Tetragonal TaFe2Pt from first principles

The starting structure is a calculated one from the Alexandria database (agm003178515).

PBEsol: plane-wave DFT (VASP), gave the structure
r2SCAN+SOC: meta-GGA DFT (VASP), at the PBEsol geometry
PET-OMat-S: machine-learned potential, relaxed for itself

Computing times, on virtual CPUs of a shared Intel Xeon server
Method | k-points | One run
PBEsol (VASP) | 9×9×10 | not given
r2SCAN+SOC (VASP) | 9×9×10 | not given
MGGAC (VASP) | 9×9×10 | not given
r2SCAN (GPAW) | 9×9×10 | 4.8 min on 8 CPUs
RPA@PBEsol (VASP) | n/a | not given
PET-OMat-S | n/a | under 1 s on 1 CPU
PBEsol+DMFT (w2dynamics) | 10×10×10 | not given
One run is the wall time to compute the 4-atom cell from scratch, at fixed geometry with those k-points, plus any analysis of its bands, orbitals and charges, which differs between methods. The RPA's time for a cell covers about twenty starts of its program, on the primitive cell and several k-meshes, which count as one run. DMFT's k-points and times are for primitive cells, which can have fewer atoms, and one run covers its bands and all the iterations of its loop.

The anisotropy is the energy with the spins across an axis, as a mean over such directions, less that with them along it. Here that axis is the crystal's main axis of symmetry. It is the spin-orbit part alone, with no dipolar or shape energy, for a perfectly ordered crystal at 0 K, from the magnetic force theorem on a finer k-mesh than the one listed (in the first method, 17×17×18). In tests on 17 metals, PBEsol gave the measured sign for 16, but came within a factor of two for only 10. Bulk TaFe2Pt was computed with parallel spins. At its relaxed geometry under PBEsol, the lower of two antiparallel starts ends about 25 meV per magnetic atom higher, and no other order was tried.

Method | Formation energy (eV/atom) | Spin moment per atom (μB) | Volume per atom (Å³) | Magnetocrystalline anisotropy (positive for an easy axis), in meV/atom
PBEsol | −0.351 | 0.68 | 13.25 | 0.650
r2SCAN+SOC | n/a | 0.73 | n/a | n/a
PET-OMat-S | −0.317 | n/a | 13.63 | n/a

It has no band gap in PBEsol, and the states at the Fermi level are mainly Fe d. LDA in the program GPAW has no result, as it didn't converge within the allowed steps. Dynamical mean-field theory (PBEsol+DMFT in w2dynamics; U = 6.6 eV and J = 0.82 eV on Fe d) describes the paramagnet at 600 K. Such results depend on U and J. The paramagnet is a Fermi liquid. It has a mass enhancement of 2.0 and unscreened d moments of up to 0.8 μB.

At 0 K, PET-OMat-S finds no imaginary vibration in a supercell of 32 atoms. The RPA's numerical error is about 5 meV per atom in a crystal with a clear gap and 15 in one without (40 in a magnetic metal), or at times three times that, so it doesn't resolve smaller differences. Its formation energies count from magnetic elements whose own energies can be 0.1 to 0.2 eV per atom off. In RPA@PBEsol (VASP), at the PBEsol geometry and so with some strain energy, this crystal's formation energy from the elements is −0.293 eV/atom.

The crystal is tetragonal (P4/mmm). Its primitive cell in extended XYZ format, in Å:
4
Lattice="3.8072 0 0 0 3.8072 0 0 0 3.6557" pbc="T T T"
Fe 0 1.904 1.828
Fe 1.904 0 1.828
Ta 0 0 0
Pt 1.904 1.904 0